W2Rh4CuNi (P4/mmm)

W2Rh4CuNi was modelled from WRh2Cu (I4/mmm) by making a 1 + 1 superlattice of Cu and Ni (001) planes.

How was it computed?
r2SCAN: meta-GGA DFT (VASP), gave the structure
PBEsol: plane-wave DFT (VASP), relaxed for itself
PET-OMat-S: machine-learned potential, relaxed for itself
LDA (VWN): all-electron DFT (FLEUR), at the r2SCAN geometry

Computing times, on virtual CPUs of a shared Intel Xeon server
Method | k-points | One run
r2SCAN (VASP) | 10×10×5 | not given
r2SCAN (GPAW) | 10×10×5 | 4.2 min on 8 CPUs
PBEsol (VASP) | 10×10×5 | not given
LDA (VWN) (FLEUR) | 10×10×5 | not given
TASK (VASP) | 10×10×5 | not given
PET-OMat-S | n/a | under 1 s on 1 CPU
One run is the wall time to compute the 8-atom cell from scratch, at fixed geometry with those k-points, plus any analysis of its bands, orbitals and charges, which differs between methods.

The properties listed below are for a state with no moment on Ni. The density of states is a broadened average over interpolated bands, and can be 20% or more from the value at the Fermi level itself.

What does the calculation predict?
Property | r2SCAN | PBEsol | PET-OMat-S | LDA (VWN)
Formation energy (eV/atom) | −0.169 | −0.180 | −0.180 | n/a
Volume per atom (Å³) | 13.57 | 13.36 | 13.80 | n/a
Bulk modulus (GPa) | n/a | n/a | 259 | n/a
Density of states within 0.4 eV of E_F (states/eV per atom) | 0.65 | 0.71 | n/a | 0.72

It has no band gap in r2SCAN, and the states at the Fermi level are mainly Rh d and Ni d.

What is known of its stability?
At 0 K, PET-OMat-S finds no imaginary vibration in a supercell of 32 atoms.

Where are the atoms?
The crystal is tetragonal, P4/mmm (No. 123), with a = 3.854 Å, c = 7.305 Å. Its sites are Ni 1c (1/2, 1/2, 0); Cu 1b (0, 0, 1/2); Rh 4i (0, 1/2, 0.250); W 1a (0, 0, 0), 1d (1/2, 1/2, 1/2).